KCuAgI3 (Pmm2)

This crystal was built from CsLiAgI3 (Pmm2; itself made from CsLi2I3 by substitution) by replacing Cs by K, then replacing Li by Cu.

How was it computed?
VASP relaxed the cell in PBEsol, with PBE PAW potentials (K_sv, Cu, Ag, I), a 520 eV cutoff, Gaussian smearing of 0.02 eV. That geometry also served for SCAN (VASP). A copy was also relaxed with the machine-learned potential PET-MAD-S 1.6 and PBE (GPAW).

Computing times, on virtual CPUs of a shared server
Method | k-points | One run
PBEsol (VASP) | 6×6×2 | not given
PBE (GPAW) | 6×6×2 | 4.2 min on 2 CPUs
SCAN (VASP) | 6×6×2 | not given
PET-MAD-S 1.6 | n/a | under 1 s on 1 CPU
One run is the wall time to compute the 6-atom cell from scratch, at fixed geometry with those k-points, plus any analysis of its bands, orbitals and charges, which differs between methods.

Spin-orbit coupling is left out of the properties listed below, though the crystal holds I. The formation energy's elemental references include the I2 molecule.

Where are the atoms?
The crystal is orthorhombic (Pmm2). Its primitive cell in POSCAR format:
KCuAgI3
1.0
4.3392 0 0
0 4.3174 0
0 0 10.3733
Cu Ag I K
1 1 3 1
Direct
0.5 0 0.158
0 0.5 0.8532
0 0 0.2962
0 0 0.6821
0.5 0.5 0.0202
0.5 0.5 0.4902

Cu has 4 I at 2.59 to 2.60 Å; Ag has 4 I at 2.78 to 2.79 Å.

What does the calculation predict?
Band gap (eV): PBEsol gives 1.52, SCAN gives 1.99, PBE gives 1.45
Formation energy (eV/atom): PBEsol gives −0.730, PET-MAD-S 1.6 gives −0.834, PBE gives −0.711
Volume per atom (Å³): PBEsol gives 32.39, PET-MAD-S 1.6 gives 33.61, PBE gives 35.15
Bulk modulus (GPa): PBEsol gives 26, PET-MAD-S 1.6 gives 24
Harmonic-mean electron mass (m_e): PBEsol gives 0.203, SCAN gives 0.233, PBE gives 0.222
Harmonic-mean hole mass (m_e): PBEsol gives 0.71, SCAN gives 0.84, PBE gives 1.47

In PBEsol the gap is direct; the valence edge is mainly Cu d and I p.

What is known of its stability?
At 0 K, PBEsol finds no imaginary vibration at the zone centre.